CaPb4Se4S (I4/m)

This crystal was built from CaPb4S5 (I4/m) by replacing 80% of the S by Se in an ordered pattern.

The DFT code relaxed the cell in r2SCAN, with the DFT code's soft PAW datasets, plane waves to 500 eV, Gaussian smearing of 0.02 eV. That geometry also served for the hybrid HSE06. A copy was also relaxed with PBEsol.

Computing times, on virtual CPUs of a shared Intel Xeon server
Method | k-points | One run
r2SCAN | 5×5×5 | 2.6 min on 1 CPU
PBEsol | 5×5×5 | 74 s on 1 CPU
HISS | 3×3×3 | 2.1 min on 2 CPUs
HSE06 | 3×3×3 | 1.9 min on 2 CPUs
One run is the wall time to compute the 10-atom cell from scratch, at fixed geometry with those k-points, plus any analysis of its bands, orbitals and charges, which differs between methods.

Spin-orbit coupling is left out of the properties listed below, though the crystal holds Pb. The formation energy's elemental references include the S8 molecule.

The crystal is tetragonal (I4/m). Its primitive cell in POSCAR format:
CaPb4Se4S
1.0
-4.8187 4.8187 3.0529
4.8187 -4.8187 3.0529
4.8187 4.8187 -3.0529
S Se Ca Pb
1 4 1 4
Direct
0.5 0.5 0
0.0961 0.7082 0.8043
0.9039 0.2918 0.1957
0.2918 0.0961 0.3879
0.7082 0.9039 0.6121
0 0 0
0.2068 0.4021 0.6089
0.7932 0.5979 0.3911
0.5979 0.2068 0.8047
0.4021 0.7932 0.1953

Property | r2SCAN | HSE06 | PBEsol
Band gap (eV) | 1.33 | 1.48 | 0.89
Formation energy (eV/atom) | −1.007 | n/a | −0.841
Volume per atom (Å³) | 28.36 | n/a | 27.37
Bulk modulus (GPa) | n/a | n/a | 55
Harmonic-mean electron mass (m_e) | 0.254 | n/a | 0.230
Harmonic-mean hole mass (m_e) | 0.29 | n/a | 0.25

In r2SCAN the gap is indirect; the valence edge is mainly Se p and Pb s; the conduction edge is mainly Pb p.

At 0 K, r2SCAN finds no imaginary vibration at the zone centre. Its r2SCAN energy of mixing from CaPb4S5 and CaPb4Se5 in the I4/m structure is +4 meV/atom.